Relaxed structures: FeAl3Si2

In FeAl3Si2, one Fe atom in 4 was replaced by Zn, Mo or Os. All runs used one cell of 24 atoms, in which the atoms and the lattice relaxed.

Zn substituting for Fe in FeAl3Si2 (Pbcn), 1 in 4, relaxed in r2SCAN:
24
Lattice="0 -6.0107 0 -6.0212 0 -0.0093 -0.0149 0 -9.7355" pbc="T T T"
Al -3.76 -0.839 -8.471
Si -2.126 -4.914 -8.357
Al -5.158 -3.714 -8.43
Si -1.085 -2.119 -8.435
Zn -0.011 -5.993 -7.302
Fe -3.022 -2.953 -7.306
Si -3.918 -4.914 -6.255
Al -0.886 -3.714 -6.182
Si -4.958 -2.119 -6.177
Al -2.284 -0.839 -6.142
Al -0.064 -6.005 -4.803
Al -2.977 -3.02 -4.79
Al -3.888 -5.199 -3.502
Al -5.148 -2.196 -3.492
Si -2.083 -1.013 -3.351
Si -0.956 -4.006 -3.348
Fe -3.014 -3.079 -2.439
Fe -0.004 -0.067 -2.434
Si -5.073 -4.006 -1.529
Si -3.946 -1.013 -1.526
Al -2.141 -5.199 -1.375
Al -0.881 -2.196 -1.386
Al -5.965 -6.005 -0.074
Al -3.052 -3.02 -0.087

Zn substituting for Fe in FeAl3Si2 (Pbcn), 1 in 4, relaxed in PBEsol:
24
Lattice="0 -5.9975 0 -6.0017 0 0 0.0002 0 -9.7475" pbc="T T T"
Al -5.138 -3.689 -8.467
Al -3.72 -0.819 -8.502
Si -1.069 -2.08 -8.41
Si -2.091 -4.883 -8.344
Zn 0 -5.955 -7.311
Fe -3.001 -2.926 -7.311
Si -3.911 -4.883 -6.278
Al -0.864 -3.689 -6.154
Si -4.933 -2.08 -6.212
Al -2.281 -0.819 -6.119
Al -0.062 -5.996 -4.809
Al -2.97 -3.013 -4.792
Al -3.858 -5.209 -3.527
Al -5.147 -2.212 -3.513
Si -0.963 -4.02 -3.338
Si -2.058 -1.034 -3.336
Fe -3.001 -3.092 -2.437
Fe 0 -0.085 -2.437
Si -5.038 -4.02 -1.536
Si -3.943 -1.034 -1.537
Al -0.855 -2.212 -1.361
Al -2.143 -5.209 -1.347
Al -5.94 -5.996 -0.065
Al -3.031 -3.013 -0.081

Zn substituting for Fe in FeAl3Si2 (Pbcn), 1 in 4, relaxed in r2SCAN+rVV10:
24
Lattice="0 -5.9999 0 -6.0104 0 -0.0095 -0.0152 0 -9.7227" pbc="T T T"
Al -3.753 -0.835 -8.462
Al -5.15 -3.708 -8.423
Si -1.083 -2.111 -8.421
Si -2.119 -4.903 -8.346
Zn -0.011 -5.981 -7.292
Fe -3.017 -2.945 -7.297
Si -3.914 -4.903 -6.247
Al -0.883 -3.708 -6.171
Si -4.95 -2.111 -6.172
Al -2.28 -0.835 -6.132
Al -0.062 -5.996 -4.797
Al -2.972 -3.014 -4.785
Al -3.88 -5.191 -3.501
Al -5.14 -2.194 -3.489
Si -0.956 -4.001 -3.345
Si -2.077 -1.013 -3.347
Fe -3.009 -3.075 -2.435
Fe -0.004 -0.068 -2.431
Si -5.062 -4.001 -1.526
Si -3.941 -1.013 -1.524
Al -2.138 -5.191 -1.37
Al -0.878 -2.194 -1.382
Al -5.956 -5.996 -0.074
Al -3.046 -3.014 -0.086

Mo substituting for Fe in FeAl3Si2 (Pbcn), 1 in 4, relaxed in r2SCAN:
24
Lattice="0 -6.1435 0 -6.1387 0 -0.0294 -0.0459 0 -9.4352" pbc="T T T"
Al -5.333 -3.797 -8.178
Al -3.935 -0.825 -8.196
Si -1.098 -2.022 -8.009
Si -2.159 -5.035 -7.944
Mo -0.034 -6.041 -7.076
Fe -3.104 -2.973 -7.091
Si -4.049 -5.035 -6.238
Si -5.11 -2.022 -6.174
Al -0.874 -3.797 -6.004
Al -2.273 -0.825 -5.986
Al -0.079 -6.1 -4.65
Al -3.102 -3.081 -4.731
Al -3.895 -5.363 -3.488
Al -5.309 -2.289 -3.485
Si -1.038 -4.135 -3.196
Si -2.093 -1.122 -3.209
Fe -3.081 -3.193 -2.373
Fe -0.011 -0.12 -2.359
Si -5.124 -4.135 -1.551
Si -4.069 -1.122 -1.538
Al -2.267 -5.363 -1.259
Al -0.853 -2.289 -1.262
Al -6.082 -6.1 -0.097
Al -3.06 -3.081 -0.016

Mo substituting for Fe in FeAl3Si2 (Pbcn), 1 in 4, relaxed in PBEsol:
24
Lattice="0 -6.1129 0 -6.1155 0 -0.0265 -0.0412 0 -9.4581" pbc="T T T"
Al -5.322 -3.76 -8.223
Al -3.904 -0.795 -8.239
Si -2.139 -4.988 -7.959
Si -1.104 -1.989 -8.015
Mo -0.031 -5.994 -7.094
Fe -3.089 -2.943 -7.107
Si -4.039 -4.988 -6.254
Si -5.073 -1.989 -6.199
Al -0.855 -3.76 -5.991
Al -2.273 -0.795 -5.975
Al -0.068 -6.07 -4.661
Al -3.084 -3.059 -4.737
Al -3.859 -5.358 -3.515
Al -5.306 -2.301 -3.513
Si -1.043 -4.141 -3.189
Si -2.066 -1.137 -3.206
Fe -3.068 -3.192 -2.378
Fe -0.01 -0.143 -2.365
Si -5.093 -4.141 -1.566
Si -4.07 -1.137 -1.55
Al -2.277 -5.358 -1.24
Al -0.83 -2.301 -1.243
Al -6.068 -6.07 -0.095
Al -3.052 -3.059 -0.018

Mo substituting for Fe in FeAl3Si2 (Pbcn), 1 in 4, relaxed in r2SCAN+rVV10:
24
Lattice="0 -6.1325 0 -6.1286 0 -0.0289 -0.0451 0 -9.4232" pbc="T T T"
Al -5.326 -3.788 -8.172
Al -3.925 -0.82 -8.189
Si -1.098 -2.016 -7.999
Si -2.153 -5.023 -7.935
Mo -0.034 -6.028 -7.067
Fe -3.098 -2.966 -7.082
Si -4.043 -5.023 -6.229
Si -5.098 -2.016 -6.165
Al -0.87 -3.788 -5.992
Al -2.271 -0.82 -5.974
Al -3.096 -3.075 -4.724
Al -0.077 -6.092 -4.645
Al -3.887 -5.355 -3.485
Al -5.301 -2.288 -3.482
Si -1.037 -4.131 -3.192
Si -2.088 -1.121 -3.205
Fe -3.076 -3.188 -2.37
Fe -0.011 -0.122 -2.356
Si -5.114 -4.131 -1.548
Si -4.064 -1.121 -1.535
Al -2.264 -5.355 -1.255
Al -0.85 -2.288 -1.259
Al -6.074 -6.092 -0.096
Al -3.056 -3.075 -0.016

Os substituting for Fe in FeAl3Si2 (Pbcn), 1 in 4, relaxed in r2SCAN:
24
Lattice="0 -6.08 0 -6.0824 0 -0.0092 -0.0145 0 -9.4665" pbc="T T T"
Al -5.238 -3.785 -8.173
Al -3.883 -0.842 -8.186
Si -1.039 -2.037 -8.06
Si -2.133 -5.029 -8.016
Os -0.011 -6.004 -7.1
Fe -3.052 -2.977 -7.104
Si -3.971 -5.029 -6.193
Si -5.066 -2.037 -6.149
Al -0.866 -3.785 -6.036
Al -2.222 -0.842 -6.023
Al -0.033 -6.055 -4.671
Al -3.052 -3.045 -4.725
Al -3.884 -5.279 -3.446
Al -5.223 -2.225 -3.444
Si -2.06 -1.061 -3.263
Si -1.006 -4.077 -3.243
Fe -3.045 -3.117 -2.371
Fe -0.004 -0.076 -2.367
Si -5.083 -4.077 -1.5
Si -4.03 -1.061 -1.479
Al -2.206 -5.279 -1.296
Al -0.867 -2.225 -1.299
Al -6.056 -6.055 -0.071
Al -3.038 -3.045 -0.017

Os substituting for Fe in FeAl3Si2 (Pbcn), 1 in 4, relaxed in PBEsol:
24
Lattice="0 -6.0588 0 -6.0629 0 -0.0077 -0.012 0 -9.4831" pbc="T T T"
Al -5.228 -3.761 -8.21
Al -3.859 -0.82 -8.221
Si -1.044 -2.012 -8.057
Si -2.115 -4.991 -8.023
Os -0.009 -5.97 -7.112
Fe -3.04 -2.951 -7.116
Si -3.966 -4.991 -6.21
Si -5.037 -2.012 -6.175
Al -0.853 -3.761 -6.022
Al -2.222 -0.82 -6.011
Al -0.03 -6.034 -4.679
Al -3.039 -3.031 -4.731
Al -3.857 -5.275 -3.473
Al -5.222 -2.237 -3.471
Si -2.04 -1.074 -3.255
Si -1.012 -4.081 -3.239
Fe -3.034 -3.119 -2.375
Fe -0.003 -0.091 -2.371
Si -5.057 -4.081 -1.51
Si -4.029 -1.074 -1.494
Al -2.212 -5.275 -1.276
Al -0.847 -2.237 -1.278
Al -6.039 -6.034 -0.07
Al -3.03 -3.031 -0.018

Os substituting for Fe in FeAl3Si2 (Pbcn), 1 in 4, relaxed in r2SCAN+rVV10:
24
Lattice="0 -6.0694 0 -6.0719 0 -0.0093 -0.0146 0 -9.4545" pbc="T T T"
Al -5.23 -3.776 -8.167
Al -3.875 -0.839 -8.179
Si -2.128 -5.017 -8.005
Si -1.039 -2.03 -8.05
Os -0.011 -5.991 -7.091
Fe -3.047 -2.97 -7.096
Si -3.966 -5.017 -6.186
Si -5.055 -2.03 -6.141
Al -0.863 -3.776 -6.024
Al -2.219 -0.839 -6.012
Al -0.033 -6.044 -4.665
Al -3.046 -3.039 -4.719
Al -3.875 -5.272 -3.445
Al -5.215 -2.223 -3.442
Si -2.054 -1.062 -3.259
Si -1.007 -4.073 -3.238
Fe -3.04 -3.114 -2.368
Fe -0.004 -0.078 -2.364
Si -5.072 -4.073 -1.498
Si -4.025 -1.062 -1.477
Al -2.204 -5.272 -1.291
Al -0.864 -2.223 -1.294
Al -6.046 -6.044 -0.071
Al -3.033 -3.039 -0.018
